Computed properties of W2Re2TeSSe6 (Pm)

W2Re2TeSSe6 was modelled from WMoSSe3 (Pmn21; itself made from WSe2 by substitution) by replacing Mo by Re, then replacing 50% of the S by Te in an ordered pattern.

Our DFT code relaxed the cell in r2SCAN+rVV10, with our DFT code's soft PAW datasets, plane waves to 500 eV, Gaussian smearing of 0.1 eV. That geometry also served for the hybrid HSE06 (our DFT code).

Computing times, on virtual CPUs of a shared AMD EPYC server
Method | k-points | One run
r2SCAN+rVV10 (our DFT code) | 9×5×2 | 1.8 min on 1 CPU
r2SCAN+rVV10 (VASP) | 9×5×2 | not given
SCAN (VASP) | 9×5×2 | not given
HSE06 (our DFT code) | 9×5×2 | 3.3 min on 6 CPUs
HISS (our DFT code) | 9×5×2 | 3.7 min on 6 CPUs
One run is the wall time to compute the 12-atom cell from scratch, at fixed geometry with those k-points, plus any analysis of its bands, orbitals and charges, which differs between methods.

A machine-learned potential finds that this structure, once disturbed, distorts and gains at least 6 meV per atom. The formation energy's elemental references include the S8 molecule. HSE06 tends to make a metal's bands too wide and its moments too large, so a GGA is often nearer to measurement. The density of states is a broadened average over interpolated bands, and can be 20% or more from the value at the Fermi level itself.

data_W2Re2TeSSe6
_symmetry_space_group_name_H-M 'Pm'
_symmetry_Int_Tables_number 6
_cell_length_a 5.739
_cell_length_b 3.272
_cell_length_c 13.354
_cell_angle_alpha 90
_cell_angle_beta 90.53
_cell_angle_gamma 90
loop_
_atom_site_label
_atom_site_fract_x
_atom_site_fract_y
_atom_site_fract_z
Te1 0.9078 0.5 0.6083
S1 0.0855 0 0.1243
Se1 0.916 0.5 0.8912
Se2 0.5922 0.5 0.3591
Se3 0.5871 0.5 0.123
Se4 0.4126 0 0.8768
Se5 0.0924 0 0.3728
Se6 0.4056 0 0.6428
Re1 0.6087 0.5 0.7591
Re2 0.3953 0 0.2413
W1 0.9472 0.5 0.2415
W2 0.0496 0 0.7599

Formation energy (eV/atom): r2SCAN+rVV10 gives −0.356
Volume per atom (Å³): r2SCAN+rVV10 gives 20.90
Density of states within 0.4 eV of E_F (states/eV per atom): r2SCAN+rVV10 gives 0.36, HSE06 gives 0.30

It has no band gap in r2SCAN+rVV10, and the states at the Fermi level are mainly Re d and W d. It has none in HSE06 or HISS either.

At 0 K, r2SCAN+rVV10 finds no imaginary vibration at the zone centre.